Relaxed structures: Hf5Ru4Co

Films of Hf5Ru4Co with (110) faces were cut to different thicknesses. Each has the bulk's composition, and bare surfaces. The in-plane lattice was held at the bulk's, and all atoms relaxed.

The (110) surface of Hf5Ru4Co (P4/mmm), 4.5 Å film, relaxed in r2SCAN:
20
Lattice="15.9398 0 0 0 4.5589 0 0 0 15.263" pbc="T T F"
Hf 0 2.279 6.513
Hf 3.209 2.279 6.515
Hf 6.393 2.279 6.527
Hf 9.547 2.279 6.527
Hf 12.731 2.279 6.515
Ru 1.605 0 6.651
Ru 4.829 0 6.653
Ru 11.111 0 6.653
Ru 14.335 0 6.651
Co 7.97 0 6.793
Co 7.97 2.279 8.47
Ru 1.605 2.279 8.612
Ru 4.829 2.279 8.61
Ru 11.111 2.279 8.61
Ru 14.335 2.279 8.612
Hf 0 0 8.75
Hf 3.209 0 8.748
Hf 6.393 0 8.736
Hf 9.547 0 8.736
Hf 12.731 0 8.748

The (110) surface of Hf5Ru4Co (P4/mmm), 4.5 Å film, relaxed in PBEsol:
20
Lattice="15.8521 0 0 0 4.5261 0 0 0 15.263" pbc="T T F"
Hf 0 2.263 6.512
Hf 3.187 2.263 6.514
Hf 6.355 2.263 6.529
Hf 9.497 2.263 6.529
Hf 12.665 2.263 6.514
Ru 1.594 0 6.661
Ru 4.796 0 6.665
Ru 11.056 0 6.665
Ru 14.258 0 6.661
Co 7.926 0 6.807
Co 7.926 2.263 8.456
Ru 1.594 2.263 8.602
Ru 4.796 2.263 8.598
Ru 11.056 2.263 8.598
Ru 14.258 2.263 8.602
Hf 3.187 0 8.749
Hf 6.355 0 8.734
Hf 9.497 0 8.734
Hf 12.665 0 8.749
Hf 0 0 8.751

The (110) surface of Hf5Ru4Co (P4/mmm), 6.8 Å film, relaxed in r2SCAN:
30
Lattice="15.9398 0 0 0 4.5589 0 0 0 17.5261" pbc="T T F"
Hf 0 2.279 6.48
Hf 3.22 2.279 6.48
Hf 6.417 2.279 6.494
Hf 9.523 2.279 6.494
Hf 12.72 2.279 6.48
Ru 1.611 0 6.608
Ru 4.845 0 6.624
Ru 11.095 0 6.624
Ru 14.329 0 6.608
Co 7.97 0 6.727
Hf 0 0 8.763
Hf 3.221 0 8.763
Hf 6.43 0 8.763
Hf 9.51 0 8.763
Hf 12.719 0 8.763
Ru 1.615 2.279 8.763
Ru 4.852 2.279 8.763
Co 7.97 2.279 8.763
Ru 11.087 2.279 8.763
Ru 14.325 2.279 8.763
Co 7.97 0 10.799
Ru 1.611 0 10.918
Ru 4.845 0 10.902
Ru 11.095 0 10.902
Ru 14.329 0 10.918
Hf 0 2.279 11.046
Hf 3.22 2.279 11.046
Hf 6.417 2.279 11.032
Hf 9.523 2.279 11.032
Hf 12.72 2.279 11.046

The (110) surface of Hf5Ru4Co (P4/mmm), 6.8 Å film, relaxed in PBEsol:
30
Lattice="15.8521 0 0 0 4.5261 0 0 0 17.5261" pbc="T T F"
Hf 0 2.263 6.49
Hf 3.2 2.263 6.487
Hf 6.375 2.263 6.511
Hf 9.477 2.263 6.511
Hf 12.652 2.263 6.487
Ru 1.6 0 6.622
Ru 4.815 0 6.638
Ru 11.037 0 6.638
Ru 14.252 0 6.622
Co 7.926 0 6.732
Hf 0 0 8.763
Hf 3.201 0 8.763
Hf 6.397 0 8.763
Hf 9.455 0 8.763
Hf 12.651 0 8.763
Ru 1.605 2.263 8.763
Ru 4.824 2.263 8.763
Co 7.926 2.263 8.763
Ru 11.028 2.263 8.763
Ru 14.247 2.263 8.763
Co 7.926 0 10.794
Ru 1.6 0 10.904
Ru 4.815 0 10.888
Ru 11.037 0 10.888
Ru 14.252 0 10.904
Hf 0 2.263 11.036
Hf 3.2 2.263 11.039
Hf 6.375 2.263 11.015
Hf 9.477 2.263 11.015
Hf 12.652 2.263 11.039
